Relaxed structures: SrTiO3

In SrTiO3, one O atom in 24 (6-fold site) was replaced by H, As or Br. All runs used one cell of 40 atoms, in which the atoms and the lattice relaxed.

H substituting for O (6-fold site) in SrTiO3 (I4/mcm), 1 in 24, spin-polarized, relaxed in r2SCAN:
{"group": "I422", "cell": {"a": 7.814, "c": 15.661}, "sites": [["H", "2b", 0, 0, 0.5], ["O", "2a", 0, 0, 0], ["O", "4c", 0, 0.5, 0], ["O", "4d", 0, 0.5, 0.25], ["O", "4e", 0, 0, 0.2511], ["O", "16k", 0.0098, 0.2498, 0.8743], ["O", "16k", 0.01, 0.2472, 0.379], ["Sr", "8g", 0.2478, 0.2478, 0], ["Sr", "8j", 0.2496, 0.2504, 0.25], ["Ti", "4e", 0, 0, 0.1234], ["Ti", "4e", 0, 0, 0.3691], ["Ti", "8f", 0, 0.5, 0.1242]]}

H substituting for O (6-fold site) in SrTiO3 (I4/mcm), 1 in 24, spin-polarized, relaxed in PBEsol:
{"group": "I422", "cell": {"a": 7.772, "c": 15.611}, "sites": [["H", "2b", 0, 0, 0.5], ["O", "2a", 0, 0, 0], ["O", "4c", 0, 0.5, 0], ["O", "4d", 0, 0.5, 0.25], ["O", "4e", 0, 0, 0.2509], ["O", "16k", 0.0177, 0.2498, 0.8742], ["O", "16k", 0.0179, 0.2472, 0.3792], ["Sr", "8g", 0.2478, 0.2478, 0], ["Sr", "8j", 0.2492, 0.2508, 0.25], ["Ti", "4e", 0, 0, 0.1235], ["Ti", "4e", 0, 0, 0.3693], ["Ti", "8f", 0, 0.5, 0.1242]]}

As substituting for O (6-fold site) in SrTiO3 (I4/mcm), 1 in 24, spin-polarized, relaxed in r2SCAN:
{"group": "I422", "cell": {"a": 7.818, "c": 16.344}, "sites": [["As", "2b", 0, 0, 0.5], ["O", "2a", 0, 0, 0], ["O", "4c", 0, 0.5, 0], ["O", "4d", 0, 0.5, 0.25], ["O", "4e", 0, 0, 0.2397], ["O", "16k", 0.0116, 0.2519, 0.3621], ["O", "16k", 0.0116, 0.2496, 0.8789], ["Sr", "8g", 0.2346, 0.2346, 0], ["Sr", "8j", 0.2476, 0.2524, 0.75], ["Ti", "4e", 0, 0, 0.1229], ["Ti", "4e", 0, 0, 0.3561], ["Ti", "8f", 0, 0.5, 0.1272]]}

As substituting for O (6-fold site) in SrTiO3 (I4/mcm), 1 in 24, spin-polarized, relaxed in PBEsol:
{"group": "I422", "cell": {"a": 7.775, "c": 16.28}, "sites": [["As", "2b", 0, 0, 0.5], ["O", "2a", 0, 0, 0], ["O", "4c", 0, 0.5, 0], ["O", "4d", 0, 0.5, 0.25], ["O", "4e", 0, 0, 0.2398], ["O", "16k", 0.0202, 0.2519, 0.3625], ["O", "16k", 0.0203, 0.2495, 0.879], ["Sr", "8g", 0.2352, 0.2352, 0], ["Sr", "8j", 0.2459, 0.2541, 0.75], ["Ti", "4e", 0, 0, 0.1226], ["Ti", "4e", 0, 0, 0.3561], ["Ti", "8f", 0, 0.5, 0.1269]]}

Br substituting for O (6-fold site) in SrTiO3 (I4/mcm), 1 in 24, spin-polarized, relaxed in r2SCAN:
{"group": "I422", "cell": {"a": 7.812, "c": 16.347}, "sites": [["Br", "2b", 0, 0, 0.5], ["O", "2a", 0, 0, 0], ["O", "4c", 0, 0.5, 0], ["O", "4d", 0, 0.5, 0.25], ["O", "4e", 0, 0, 0.2402], ["O", "16k", 0.0139, 0.2496, 0.8786], ["O", "16k", 0.0141, 0.2492, 0.364], ["Sr", "8g", 0.2351, 0.2351, 0], ["Sr", "8j", 0.2475, 0.2525, 0.75], ["Ti", "4e", 0, 0, 0.121], ["Ti", "4e", 0, 0, 0.3511], ["Ti", "8f", 0, 0.5, 0.127]]}

Br substituting for O (6-fold site) in SrTiO3 (I4/mcm), 1 in 24, spin-polarized, relaxed in PBEsol:
{"group": "I422", "cell": {"a": 7.77, "c": 16.274}, "sites": [["Br", "2b", 0, 0, 0.5], ["O", "2a", 0, 0, 0], ["O", "4c", 0, 0.5, 0], ["O", "4d", 0, 0.5, 0.25], ["O", "4e", 0, 0, 0.24], ["O", "16k", 0.0199, 0.2496, 0.8787], ["O", "16k", 0.02, 0.2491, 0.3644], ["Sr", "8g", 0.2354, 0.2354, 0], ["Sr", "8j", 0.2464, 0.2536, 0.75], ["Ti", "4e", 0, 0, 0.1208], ["Ti", "4e", 0, 0, 0.3513], ["Ti", "8f", 0, 0.5, 0.1267]]}
